Relaxed structures: Sb6S2Se2Te5

Sheets with different numbers of (001) layers were taken from layered Sb6S2Se2Te5, stacked as in the bulk. Indices refer to the conventional cell of the ordered crystal (C2/m). Each sheet stands free in vacuum, and its atoms and in-plane lattice relaxed.

Sb6S2Se2Te5 (C2/m), relaxed in rVV10:
{"group": "C2/m", "cell": {"a": 21.932, "b": 4.238, "c": 10.447, "beta": 104.61}, "sites": [["S", "4i", 0.2388, 0, 0.6767], ["Sb", "4i", 0.0316, 0, 0.7994], ["Sb", "4i", 0.1415, 0.5, 0.1912], ["Sb", "4i", 0.2036, 0.5, 0.815], ["Se", "4i", 0.1654, 0, 0.9877], ["Te", "2b", 0, 0.5, 0], ["Te", "4i", 0.0723, 0.5, 0.6287], ["Te", "4i", 0.107, 0, 0.3668]]}

A sheet of Sb6S2Se2Te5 (C2/m), 1 layer, relaxed in r2SCAN+D3(BJ):
15
Lattice="10.8838 0.0015 0 -0.7832 4.0526 0 0 0 20.5061" pbc="T T F"
Te 8.051 1.556 6.53
Te 1.284 0.248 6.61
S 4.292 2.932 7.06
Sb 8.916 3.825 8.239
Sb 5.774 1.116 8.421
Sb 2.076 2.503 8.368
Se 6.596 3.377 10.172
Se 3.504 0.677 10.334
Te -0.392 2.026 10.253
Sb 8.025 1.551 12.138
Sb 4.327 2.938 12.085
Sb 1.185 0.229 12.267
S 5.808 1.123 13.446
Te 8.817 3.806 13.896
Te 2.049 2.498 13.977

A sheet of Sb6S2Se2Te5 (C2/m), 1 layer, relaxed in rVV10:
15
Lattice="11.0967 0.0033 0 -0.7979 4.1284 0 0 0 20.5061" pbc="T T F"
Te 1.306 0.252 6.533
Te 8.206 1.586 6.459
S 4.372 2.986 6.993
Sb 9.091 3.898 8.19
Sb 2.114 2.55 8.318
Sb 5.882 1.137 8.377
Se 6.729 3.442 10.165
Se 3.569 0.69 10.341
Te -0.399 2.064 10.253
Sb 4.416 2.995 12.129
Sb 8.184 1.582 12.188
Sb 1.208 0.233 12.316
S 5.927 1.145 13.513
Te 2.093 2.546 14.047
Te 8.993 3.879 13.973

A sheet of Sb6S2Se2Te5 (C2/m), 2 layers, relaxed in r2SCAN+D3(BJ):
30
Lattice="10.8963 0.0012 0 -0.7843 4.0579 0 0 0 30.616" pbc="T T F"
Te 8.045 1.555 6.487
Te 1.269 0.245 6.573
S 4.275 2.931 7.028
Sb 8.895 3.824 8.192
Sb 2.058 2.502 8.325
Sb 5.754 1.112 8.388
Se 6.589 3.378 10.114
Te 10.48 2.025 10.211
Se 3.496 0.676 10.3
Sb 4.316 2.939 12.047
Sb 7.999 1.546 12.093
Sb 1.142 0.221 12.202
S 5.803 1.121 13.419
Te 2.041 2.499 13.91
Te 8.784 3.802 13.852
Te -0.302 2.046 16.706
Te 3.852 0.744 16.764
S 6.833 3.425 17.197
Sb 1.382 0.267 18.414
Sb 4.636 3.001 18.523
Sb 8.319 1.608 18.569
Se 9.139 3.871 20.316
Te 2.155 2.521 20.405
Se 6.046 1.168 20.502
Sb 6.881 3.435 22.228
Sb -0.319 2.043 22.291
Sb 3.741 0.723 22.424
S 8.361 1.616 23.588
Te 1.254 0.242 24.043
Te 4.59 2.992 24.129

A sheet of Sb6S2Se2Te5 (C2/m), 2 layers, relaxed in rVV10:
30
Lattice="11.1295 0.0016 0 -0.8009 4.144 0 0 0 30.616" pbc="T T F"
Te 8.229 1.59 6.436
Te 1.311 0.253 6.519
S 4.375 2.995 6.984
Sb 9.098 3.908 8.158
Sb 2.116 2.558 8.293
Sb 5.889 1.138 8.362
Se 6.748 3.453 10.121
Te 10.715 2.071 10.225
Se 3.584 0.693 10.33
Sb 4.431 3.006 12.103
Sb 8.179 1.581 12.166
Sb 1.169 0.226 12.256
S 5.946 1.149 13.511
Te 2.099 2.555 13.986
Te 8.975 3.884 13.952
Te -0.323 2.087 16.631
Te 3.93 0.76 16.664
S 6.959 3.494 17.105
Sb 1.408 0.272 18.36
Sb 8.474 1.638 18.513
Sb 4.727 3.063 18.45
Se 9.322 3.951 20.286
Te 2.191 2.573 20.391
Se 6.158 1.19 20.495
Sb -0.34 2.084 22.323
Sb 7.017 3.506 22.254
Sb 3.808 0.736 22.458
S 8.531 1.649 23.632
Te 1.267 0.245 24.097
Te 4.677 3.053 24.18
